Relaxed structures: HfZr3O8

A uniaxial stress strained HfZr3O8 along [110]. Positive strain is tensile. The atoms and the rest of the lattice relaxed, so that the only stress is the imposed one.

HfZr3O8 (P-4m2), -2% uniaxial strain along [110], relaxed in PBEsol (Quantum ESPRESSO):
{"group": "C222", "cell": {"a": 4.961, "b": 5.088, "c": 10.38}, "sites": [["Hf", "2d", 0, 0, 0.5], ["O", "4k", 0.25, 0.25, 0.1491], ["O", "4k", 0.25, 0.25, 0.3997], ["O", "4k", 0.25, 0.25, 0.6479], ["O", "4k", 0.25, 0.25, 0.8986], ["Zr", "2a", 0, 0, 0], ["Zr", "4j", 0, 0.5, 0.2505]]}

HfZr3O8 (P-4m2), -3% uniaxial strain along [110], relaxed in PBEsol (Quantum ESPRESSO):
{"group": "C222", "cell": {"a": 4.91, "b": 5.103, "c": 10.407}, "sites": [["Hf", "2d", 0, 0, 0.5], ["O", "4k", 0.25, 0.25, 0.1492], ["O", "4k", 0.25, 0.25, 0.3998], ["O", "4k", 0.25, 0.25, 0.6481], ["O", "4k", 0.25, 0.25, 0.8988], ["Zr", "2a", 0, 0, 0], ["Zr", "4j", 0, 0.5, 0.2505]]}

HfZr3O8 (P-4m2), -3% uniaxial strain along [110], other dimensions held, relaxed in PBEsol (Quantum ESPRESSO):
{"group": "C222", "cell": {"a": 4.91, "b": 5.062, "c": 10.339}, "sites": [["Hf", "2d", 0, 0, 0.5], ["O", "4k", 0.25, 0.25, 0.1475], ["O", "4k", 0.25, 0.25, 0.3981], ["O", "4k", 0.25, 0.25, 0.6463], ["O", "4k", 0.25, 0.25, 0.897], ["Zr", "2a", 0, 0, 0], ["Zr", "4j", 0, 0.5, 0.2504]]}
